Relaxed structures: YAuCuIn

Films of YAuCuIn with (110) faces were cut to different thicknesses. Each has the bulk's composition, and bare surfaces. The in-plane lattice was held at the bulk's, and all atoms relaxed.

YAuCuIn (F-43m), relaxed in PBEsol:
{"group": "F-43m", "cell": {"a": 6.731}, "sites": [["Au", "4d", 0.25, 0.25, 0.75], ["Cu", "4c", 0.25, 0.25, 0.25], ["In", "4b", 0, 0, 0.5], ["Y", "4a", 0, 0, 0]]}

The (110) surface of YAuCuIn (F-43m), 4.8 Å film, relaxed in r2SCAN:
8
Lattice="6.7914 0 0 0 4.8022 0 0 0 15.3801" pbc="T T F"
Au 1.548 0 6.3
Cu 5.384 0 6.305
In 6.691 2.401 6.465
Y 3.355 2.401 6.709
Y 6.751 0 8.671
In 3.295 0 8.915
Cu 1.989 2.401 9.075
Au 4.944 2.401 9.08

The (110) surface of YAuCuIn (F-43m), 4.8 Å film, relaxed in PBEsol:
8
Lattice="6.7312 0 0 0 4.7597 0 0 0 15.3801" pbc="T T F"
Au 1.544 0 6.38
Cu 5.26 0 6.494
Y 3.35 2.38 6.6
In 6.673 2.38 6.599
In 3.307 0 8.781
Y 6.716 0 8.78
Cu 1.895 2.38 8.886
Au 4.91 2.38 9

The (110) surface of YAuCuIn (F-43m), 7.1 Å film, relaxed in r2SCAN:
12
Lattice="6.7914 0 0 0 4.8022 0 0 0 17.7601" pbc="T T F"
Cu 5.504 0 6.295
Y 3.371 2.401 6.422
Au 1.591 0 6.459
In 6.721 2.401 6.522
In 3.28 0 8.88
Y 6.682 0 8.88
Cu 1.758 2.401 8.88
Au 4.842 2.401 8.88
In 6.721 2.401 11.238
Au 1.591 0 11.301
Y 3.371 2.401 11.338
Cu 5.504 0 11.465

The (110) surface of YAuCuIn (F-43m), 7.1 Å film, relaxed in PBEsol:
12
Lattice="6.7312 0 0 0 4.7597 0 0 0 17.7601" pbc="T T F"
Y 3.351 2.38 6.445
Au 1.604 0 6.487
Cu 5.258 0 6.479
In 6.688 2.38 6.557
In 3.313 0 8.88
Y 6.703 0 8.88
Cu 1.796 2.38 8.88
Au 4.869 2.38 8.88
In 6.688 2.38 11.203
Au 1.604 0 11.273
Cu 5.258 0 11.281
Y 3.351 2.38 11.315

The (110) surface of YAuCuIn (F-43m), 9.5 Å film, relaxed in r2SCAN:
16
Lattice="6.7914 0 0 0 4.8022 0 0 0 20.1402" pbc="T T F"
In 6.713 2.401 5.895
Y 3.364 2.401 6.37
Au 1.395 0 6.682
Cu 5.46 0 6.747
Cu 1.384 2.401 8.371
Au 5.381 2.401 8.493
In 3.435 0 8.635
Y 0.033 0 9.412
Y 3.429 2.401 10.728
In 0.039 2.401 11.505
Au 1.985 0 11.647
Cu 4.78 0 11.769
Cu 2.065 2.401 13.393
Au 4.791 2.401 13.458
Y 6.76 0 13.77
In 3.317 0 14.246

The (110) surface of YAuCuIn (F-43m), 9.5 Å film, relaxed in PBEsol:
16
Lattice="6.7312 0 0 0 4.7597 0 0 0 20.1402" pbc="T T F"
Y 3.373 2.38 6.354
In 6.707 2.38 6.397
Au 1.591 0 6.588
Cu 5.213 0 6.629
Cu 1.716 2.38 8.661
Au 5.002 2.38 8.728
In 3.34 0 8.879
Y 6.715 0 9.026
Y 3.349 2.38 11.115
In 6.705 2.38 11.261
Au 1.636 0 11.412
Cu 5.082 0 11.48
Cu 1.847 2.38 13.512
Au 4.957 2.38 13.552
In 3.341 0 13.743
Y 0.007 0 13.786
